Relaxed structures: LiIrBi2O6

In LiIrBi2O6, one Bi atom in 8 (site 1 of 2) was replaced by Sn, Te or Pb. All runs used one cell of 40 atoms, in which the atoms and the lattice relaxed.

LiIrBi2O6 (R3), relaxed in SG4 (VASP):
{"group": "R3", "cell": {"a": 5.593, "c": 13.838}, "sites": [["Bi", "3a", 0, 0, 0.2321], ["Bi", "3a", 0, 0, 0.7419], ["Ir", "3a", 0, 0, 0.5229], ["Li", "3a", 0, 0, 0.0046], ["O", "9b", 0.0025, 0.4107, 0.7835], ["O", "9b", 0.0322, 0.6123, 0.2779]]}

Sn substituting for Bi (site 1 of 2) in LiIrBi2O6 (R3), 1 in 8, relaxed in r2SCAN (our DFT code):
{"group": "R3", "cell": {"a": 11.106, "c": 14.204}, "sites": [["Bi", "3a", 0, 0, 0.2597], ["Bi", "9b", 0.0052, 0.5052, 0.2615], ["Bi", "9b", 0.1638, 0.3337, 0.1035], ["Ir", "3a", 0, 0, 0.4735], ["Ir", "9b", 0.0076, 0.5082, 0.4753], ["Li", "3a", 0, 0, 0.9986], ["Li", "9b", 0.1713, 0.3435, 0.3343], ["O", "9b", 0.0019, 0.8007, 0.2096], ["O", "9b", 0.0109, 0.7042, 0.7229], ["O", "9b", 0.014, 0.1792, 0.7271], ["O", "9b", 0.0237, 0.865, 0.8838], ["O", "9b", 0.0297, 0.153, 0.3868], ["O", "9b", 0.0347, 0.3616, 0.8777], ["O", "9b", 0.1701, 0.1232, 0.5453], ["O", "9b", 0.1862, 0.4724, 0.7188], ["Sn", "3a", 0, 0, 0.7867]]}

Sn substituting for Bi (site 1 of 2) in LiIrBi2O6 (R3), 1 in 8, relaxed in PBEsol (our DFT code):
{"group": "R3", "cell": {"a": 11.098, "c": 14.087}, "sites": [["Bi", "3a", 0, 0, 0.2581], ["Bi", "9b", 0.0068, 0.5058, 0.2603], ["Bi", "9b", 0.1641, 0.3335, 0.1014], ["Ir", "3a", 0, 0, 0.4738], ["Ir", "9b", 0.0074, 0.5077, 0.4758], ["Li", "3a", 0, 0, 0.9996], ["Li", "9b", 0.1706, 0.3419, 0.3324], ["O", "9b", 0.0014, 0.7991, 0.2108], ["O", "9b", 0.0108, 0.7059, 0.7233], ["O", "9b", 0.0148, 0.1825, 0.7266], ["O", "9b", 0.026, 0.8655, 0.8844], ["O", "9b", 0.0309, 0.153, 0.3872], ["O", "9b", 0.0356, 0.3631, 0.8787], ["O", "9b", 0.1696, 0.1225, 0.5463], ["O", "9b", 0.188, 0.4733, 0.7195], ["Sn", "3a", 0, 0, 0.7856]]}

Sn substituting for Bi (site 1 of 2) in LiIrBi2O6 (R3), 1 in 8, relaxed in SG4 (VASP):
{"group": "R3", "cell": {"a": 11.105, "c": 14.069}, "sites": [["Bi", "3a", 0, 0, 0.258], ["Bi", "9b", 0.0068, 0.5059, 0.2604], ["Bi", "9b", 0.1642, 0.3333, 0.1013], ["Ir", "3a", 0, 0, 0.474], ["Ir", "9b", 0.0072, 0.5074, 0.4761], ["Li", "3a", 0, 0, 0.9991], ["Li", "9b", 0.1701, 0.3415, 0.3315], ["O", "9b", 0.0019, 0.7995, 0.2115], ["O", "9b", 0.0105, 0.7051, 0.7231], ["O", "9b", 0.0145, 0.1822, 0.7262], ["O", "9b", 0.0258, 0.8659, 0.8847], ["O", "9b", 0.0301, 0.1532, 0.3868], ["O", "9b", 0.0349, 0.3634, 0.8793], ["O", "9b", 0.1702, 0.1235, 0.5467], ["O", "9b", 0.1881, 0.4743, 0.7196], ["Sn", "3a", 0, 0, 0.7853]]}

Te substituting for Bi (site 1 of 2) in LiIrBi2O6 (R3), 1 in 8, relaxed in r2SCAN (our DFT code):
{"group": "R3", "cell": {"a": 11.198, "c": 13.997}, "sites": [["Bi", "3a", 0, 0, 0.2585], ["Bi", "9b", 0.0007, 0.5022, 0.7707], ["Bi", "9b", 0.0097, 0.501, 0.2616], ["Ir", "3a", 0, 0, 0.4746], ["Ir", "9b", 0.0008, 0.4986, 0.475], ["Li", "3a", 0, 0, 0.003], ["Li", "9b", 0.0001, 0.5019, 0.9985], ["O", "9b", 0.0034, 0.2983, 0.2141], ["O", "9b", 0.0146, 0.2079, 0.7208], ["O", "9b", 0.0174, 0.7108, 0.7221], ["O", "9b", 0.0262, 0.1499, 0.3877], ["O", "9b", 0.0351, 0.8824, 0.8751], ["O", "9b", 0.1287, 0.6676, 0.8817], ["O", "9b", 0.167, 0.1282, 0.5479], ["O", "9b", 0.1813, 0.0411, 0.0571], ["Te", "3a", 0, 0, 0.785]]}

Te substituting for Bi (site 1 of 2) in LiIrBi2O6 (R3), 1 in 8, relaxed in PBEsol (our DFT code):
{"group": "R3", "cell": {"a": 11.164, "c": 13.888}, "sites": [["Bi", "3a", 0, 0, 0.2572], ["Bi", "9b", 0.0001, 0.5008, 0.7687], ["Bi", "9b", 0.0076, 0.5017, 0.2596], ["Ir", "3a", 0, 0, 0.4755], ["Ir", "9b", 0.0024, 0.5006, 0.4756], ["Li", "3a", 0, 0, 0.0018], ["Li", "9b", 0.1654, 0.8313, 0.3303], ["O", "9b", 0.0012, 0.2971, 0.2154], ["O", "9b", 0.0141, 0.2037, 0.7231], ["O", "9b", 0.0161, 0.7107, 0.722], ["O", "9b", 0.029, 0.1512, 0.3886], ["O", "9b", 0.0332, 0.8798, 0.8766], ["O", "9b", 0.1283, 0.6675, 0.8818], ["O", "9b", 0.1675, 0.1263, 0.5489], ["O", "9b", 0.1833, 0.0436, 0.0565], ["Te", "3a", 0, 0, 0.7813]]}

Te substituting for Bi (site 1 of 2) in LiIrBi2O6 (R3), 1 in 8, relaxed in SG4 (VASP):
{"group": "R3", "cell": {"a": 11.167, "c": 13.865}, "sites": [["Bi", "3a", 0, 0, 0.2573], ["Bi", "9b", 0.0072, 0.5019, 0.2593], ["Bi", "9b", 0.1662, 0.8328, 0.1018], ["Ir", "3a", 0, 0, 0.4759], ["Ir", "9b", 0.0029, 0.5011, 0.476], ["Li", "3a", 0, 0, 0.001], ["Li", "9b", 0.1657, 0.8311, 0.329], ["O", "9b", 0.0016, 0.2976, 0.2161], ["O", "9b", 0.0132, 0.2011, 0.7236], ["O", "9b", 0.0152, 0.7097, 0.7218], ["O", "9b", 0.0292, 0.1521, 0.3886], ["O", "9b", 0.0318, 0.8794, 0.8771], ["O", "9b", 0.1283, 0.6667, 0.882], ["O", "9b", 0.1684, 0.1267, 0.5495], ["O", "9b", 0.1835, 0.0431, 0.0561], ["Te", "3a", 0, 0, 0.781]]}

Te substituting for Bi (site 1 of 2) in LiIrBi2O6 (R3), 1 in 8, relaxed in HSE06 (our DFT code) (doubtful: it relaxed to a cell whose proportions differ from the given one's by over 8%):
{"group": "R3", "cell": {"a": 10.992, "c": 15.589}, "sites": [["Bi", "3a", 0, 0, 0.2672], ["Bi", "9b", 0.0002, 0.5075, 0.7884], ["Bi", "9b", 0.0016, 0.4942, 0.2692], ["Ir", "3a", 0, 0, 0.4652], ["Ir", "9b", 0.1612, 0.334, 0.7962], ["Li", "3a", 0, 0, 0.0412], ["Li", "9b", 0.0062, 0.5022, 0.041], ["O", "9b", 0.0021, 0.3186, 0.1983], ["O", "9b", 0.0034, 0.6477, 0.3905], ["O", "9b", 0.0173, 0.2017, 0.7115], ["O", "9b", 0.0205, 0.8659, 0.8515], ["O", "9b", 0.1488, 0.6772, 0.8709], ["O", "9b", 0.1512, 0.0068, 0.3896], ["O", "9b", 0.158, 0.1533, 0.5328], ["O", "9b", 0.1696, 0.4923, 0.7282], ["Te", "3a", 0, 0, 0.7798]]}

Pb substituting for Bi (site 1 of 2) in LiIrBi2O6 (R3), 1 in 8, relaxed in r2SCAN (our DFT code):
{"group": "R3", "cell": {"a": 11.209, "c": 13.913}, "sites": [["Bi", "3a", 0, 0, 0.2593], ["Bi", "9b", 0.0006, 0.4996, 0.7689], ["Bi", "9b", 0.1656, 0.8319, 0.5926], ["Ir", "3a", 0, 0, 0.4766], ["Ir", "9b", 0.0001, 0.5008, 0.477], ["Li", "3a", 0, 0, 0.9958], ["Li", "9b", 0.1667, 0.3342, 0.3304], ["O", "9b", 0.0004, 0.2959, 0.215], ["O", "9b", 0.0024, 0.798, 0.2147], ["O", "9b", 0.0165, 0.7096, 0.7224], ["O", "9b", 0.0191, 0.2108, 0.7219], ["O", "9b", 0.0264, 0.1498, 0.3885], ["O", "9b", 0.0393, 0.8668, 0.8853], ["O", "9b", 0.168, 0.1298, 0.5482], ["O", "9b", 0.1841, 0.0443, 0.0546], ["Pb", "3a", 0, 0, 0.7668]]}

Pb substituting for Bi (site 1 of 2) in LiIrBi2O6 (R3), 1 in 8, relaxed in PBEsol (our DFT code):
{"group": "R3", "cell": {"a": 11.191, "c": 13.81}, "sites": [["Bi", "3a", 0, 0, 0.2574], ["Bi", "9b", 0.0008, 0.4998, 0.767], ["Bi", "9b", 0.1659, 0.8322, 0.591], ["Ir", "3a", 0, 0, 0.4767], ["Ir", "9b", 0.1662, 0.8326, 0.8108], ["Li", "3a", 0, 0, 0.9945], ["Li", "9b", 0.1663, 0.3339, 0.3296], ["O", "9b", 0.0003, 0.2949, 0.2161], ["O", "9b", 0.0019, 0.7968, 0.2159], ["O", "9b", 0.0162, 0.7104, 0.723], ["O", "9b", 0.019, 0.2133, 0.7222], ["O", "9b", 0.0269, 0.1498, 0.3888], ["O", "9b", 0.0408, 0.8674, 0.8863], ["O", "9b", 0.1672, 0.1292, 0.5488], ["O", "9b", 0.1832, 0.0451, 0.0554], ["Pb", "3a", 0, 0, 0.7645]]}

Pb substituting for Bi (site 1 of 2) in LiIrBi2O6 (R3), 1 in 8, relaxed in SG4 (VASP):
{"group": "R3", "cell": {"a": 11.196, "c": 13.807}, "sites": [["Bi", "3a", 0, 0, 0.2574], ["Bi", "9b", 0.0008, 0.4998, 0.7668], ["Bi", "9b", 0.1658, 0.8323, 0.5911], ["Ir", "3a", 0, 0, 0.4769], ["Ir", "9b", 0.1662, 0.8326, 0.811], ["Li", "3a", 0, 0, 0.9939], ["Li", "9b", 0.1665, 0.3339, 0.3288], ["O", "9b", 0.0009, 0.2958, 0.2164], ["O", "9b", 0.0026, 0.7975, 0.2162], ["O", "9b", 0.0157, 0.7096, 0.7228], ["O", "9b", 0.0185, 0.212, 0.722], ["O", "9b", 0.0267, 0.1503, 0.3885], ["O", "9b", 0.0398, 0.8675, 0.8867], ["O", "9b", 0.168, 0.1298, 0.5491], ["O", "9b", 0.1829, 0.0443, 0.0552], ["Pb", "3a", 0, 0, 0.765]]}
